Relaxed structures: Ge2Si3

Films of Ge2Si3 with (001) faces were cut to different thicknesses. Hydrogen caps every broken bond. Indices refer to the conventional cell of the ordered crystal (C2/m). On the cubic axes of the simpler crystal in which Si and Ge aren't told apart, (001) is of the type {511}. The in-plane lattice was held at the bulk's, and all atoms relaxed.

Ge2Si3 (C2/m), relaxed in PBEsol (GPAW):
{"group": "C2/m", "cell": {"a": 20.317, "b": 3.915, "c": 5.529, "beta": 105.73}, "sites": [["Ge", "4i", 0.1472, 0.5, 0.7768], ["Ge", "4i", 0.2488, 0, 0.3682], ["Si", "4i", 0.048, 0.5, 0.4193], ["Si", "4i", 0.0483, 0, 0.177], ["Si", "4i", 0.1463, 0, 0.0274]]}

The (001) surface of Ge2Si3 (C2/m), 5.3 Å film, hydrogen-capped, relaxed in PBEsol (GPAW):
20
Lattice="10.3465 -0.0081 0 -0.7421 3.8441 0 0 0 19.7872" pbc="T T F"
H 5.279 1.22 6.707
H 0.615 2.116 6.797
H 2.998 2.566 6.848
H 8.897 1.763 7.272
Si 1.786 2.338 7.715
H 5.387 3.061 7.893
Ge 5.87 0.753 8.067
Ge 8.09 1.572 8.594
Si 2.242 0.432 9.028
Si 4.367 0.814 9.916
Si 8.183 3.582 9.871
Si 0.703 0.127 10.76
Ge 4.46 2.824 11.193
Ge 6.68 3.643 11.72
H 7.163 1.335 11.894
Si 0.418 2.066 12.072
H 3.653 2.633 12.515
H 9.552 1.829 12.939
H 1.588 2.288 12.99
H 7.271 3.175 13.081

The (001) surface of Ge2Si3 (C2/m), 10.6 Å film, hydrogen-capped, relaxed in PBEsol (GPAW):
30
Lattice="10.3465 -0.0081 0 -0.7421 3.8441 0 0 0 25.1116" pbc="T T F"
H 0.596 2.104 6.687
H 2.974 2.56 6.823
H 5.42 2.228 6.998
H 5.155 3.679 7.071
H 9.034 1.729 7.48
Si 1.732 2.322 7.648
Ge 5.867 1.1 7.962
Ge 8.126 1.559 8.741
Si 2.185 0.416 8.962
Si 4.344 0.836 9.782
Si 8.182 3.563 10.041
Si 0.761 0.141 10.82
Ge 4.371 2.835 11.106
Ge 6.657 3.267 11.86
Si 0.764 2.135 12.112
Si 2.912 2.549 13
Ge 7.366 1.409 13.251
Ge 9.651 1.841 14.006
Si 3.657 0.698 14.292
Si 5.84 1.113 15.071
Si 0.075 0.003 15.329
Si 2.233 0.424 16.149
Ge 5.897 3.116 16.371
Ge 8.156 3.575 17.149
Si 1.944 2.362 17.463
H 4.989 2.946 17.632
H 8.868 0.997 18.04
H 8.603 2.448 18.114
H 0.702 2.124 18.288
H 3.08 2.579 18.425

The (001) surface of Ge2Si3 (C2/m), 16.0 Å film, hydrogen-capped, relaxed in PBEsol (GPAW):
40
Lattice="10.3465 -0.0081 0 -0.7421 3.8441 0 0 0 30.4359" pbc="T T F"
H 0.586 2.101 6.7
H 2.965 2.557 6.823
H 5.417 2.228 6.993
H 5.151 3.679 7.063
H 9.031 1.727 7.49
Si 1.727 2.32 7.655
Ge 5.862 1.099 7.955
Ge 8.116 1.556 8.747
Si 2.184 0.414 8.969
Si 4.347 0.836 9.78
Si 8.173 3.56 10.048
Si 0.752 0.139 10.821
Ge 4.378 2.835 11.103
Ge 6.66 3.266 11.879
Si 0.756 2.133 12.11
Si 2.906 2.547 12.983
Ge 7.372 1.409 13.277
Ge 9.665 1.848 14.026
Si 3.641 0.694 14.272
Si 5.815 1.112 15.077
Si 0.076 0.007 15.359
Si 2.25 0.425 16.164
Ge 5.83 3.108 16.41
Ge 8.124 3.547 17.159
Si 2.243 2.416 17.453
Si 4.393 2.831 18.326
Ge 8.836 1.689 18.556
Ge 0.771 2.129 19.333
Si 5.139 0.98 19.615
Si 7.322 1.395 20.388
Si 1.544 0.284 20.656
Si 3.707 0.705 21.467
Ge 7.379 3.399 21.689
Ge 0.029 0.02 22.481
Si 3.422 2.644 22.781
H 6.464 3.228 22.945
H -0.002 1.284 23.373
H -0.268 2.735 23.443
H 2.184 2.407 23.612
H 4.563 2.863 23.736
